Monoclinic SnGeS2 from first principles

The starting structure is that of GeS (Pnma), with 1/2 of the Ge replaced by Sn in one ordered arrangement.

We optimised the atoms and lattice with plane-wave rev-vdW-DF2 in VASP, keeping the symmetry. We then ran the hybrid HSE06@PBE (GPAW) on the result.

Computing times, on virtual CPUs of a shared server
Method | k-points | One run
rev-vdW-DF2 (VASP) | 6×6×2 | not given
HSE06@PBE (GPAW) | 3×4×1 | 47 s on 2 CPUs
One run is the wall time to compute the 8-atom cell from scratch, at fixed geometry with those k-points, plus any analysis of its bands, orbitals and charges, which differs between methods.

The HSE06@PBE k-mesh misses a band edge, which was reached by a step of 0.62 eV along the rev-vdW-DF2 bands. The formation energy's elemental references include the S8 molecule. In rev-vdW-DF2, the valence edge lies off the points of symmetry and was only roughly located, which at times puts the hole mass 10% or more off.

data_SnGeS2
_symmetry_space_group_name_H-M 'P21/m'
_symmetry_Int_Tables_number 11
_cell_length_a 4.305
_cell_length_b 3.857
_cell_length_c 11.022
_cell_angle_alpha 90
_cell_angle_beta 90.31
_cell_angle_gamma 90
loop_
_atom_site_label
_atom_site_fract_x
_atom_site_fract_y
_atom_site_fract_z
S1 0.4718 0.25 0.3385
S2 0.0016 0.25 0.8612
Ge1 0.3665 0.25 0.1179
Sn1 0.1099 0.25 0.6264

Sn has 3 S at 2.63 to 2.67 Å; Ge has 3 S at 2.47 to 2.51 Å.

Property | Method and value
Band gap (eV) | rev-vdW-DF2 gives 0.79, HSE06@PBE gives 1.30
Formation energy (eV/atom) | rev-vdW-DF2 gives −0.482
Volume per atom (Å³) | rev-vdW-DF2 gives 22.87
Harmonic-mean hole mass (m_e) | rev-vdW-DF2 gives 0.46

In rev-vdW-DF2 the gap is indirect; the valence edge is mainly S p and Sn s; the conduction edge is mainly Sn p and Ge p.